Relaxed structures: Zr3GeO8

One point defect at a time was put into Zr3GeO8: Zr vacancy (site 1 of 2); H interstitial. The perfect cell has 24 atoms. Its lattice was held, and the atoms relaxed.

A neutral Zr vacancy (site 1 of 2) in Zr3GeO8 (Cmmm), 24-atom cell, spin-polarized, relaxed in PBEsol:
{"group": "C2/m", "cell": {"a": 14.33, "b": 6.702, "c": 6.722, "beta": 117.97}, "sites": [["Ge", "4i", 0.2407, 0, 0.2213], ["O", "4g", 0, 0.3082, 0], ["O", "4h", 0, 0.1917, 0.5], ["O", "4i", 0.1277, 0, 0.9348], ["O", "4i", 0.1336, 0, 0.3185], ["O", "4i", 0.1522, 0.5, 0.4965], ["O", "4i", 0.1666, 0.5, 0.9126], ["O", "8j", 0.2429, 0.2907, 0.2325], ["Zr", "2a", 0, 0, 0], ["Zr", "4i", 0.1174, 0, 0.6138], ["Zr", "4i", 0.1226, 0.5, 0.1827]]}

A neutral H interstitial in Zr3GeO8 (Cmmm), 24-atom cell, relaxed in PBEsol:
25
Lattice="6.7015 0 0 0 -6.722 0 -3.3508 3.361 -6.3278" pbc="T T T"
Zr 3.28 -3.269 -4.754
Zr 0.108 -0.208 -4.76
O 0.096 -2.205 -4.677
O 3.262 -1.215 -4.704
O 3.522 1.333 -4.663
O -0.265 2.003 -4.675
H -1.248 1.882 -4.545
O 1.925 -3.451 -3.202
O 4.744 -3.285 -3.226
O -1.357 -0.07 -3.249
Ge 3.392 0.03 -3.237
O 1.416 0.105 -3.212
Ge -0.008 -3.322 -3.122
O 3.439 -5.438 -1.756
O 3.3 -1.259 -1.79
O -0.067 -4.59 -1.702
Zr 3.361 -3.334 -1.66
O 0.077 -2.042 -1.746
Zr -0.009 0.069 -1.669
Zr 3.327 0.021 -0.151
O 1.291 -6.679 -0.029
O 2.082 -3.448 -0.021
Zr 0.048 -3.25 -0.035
O 4.683 -3.232 -0.046
O 5.368 -0.144 -0.044
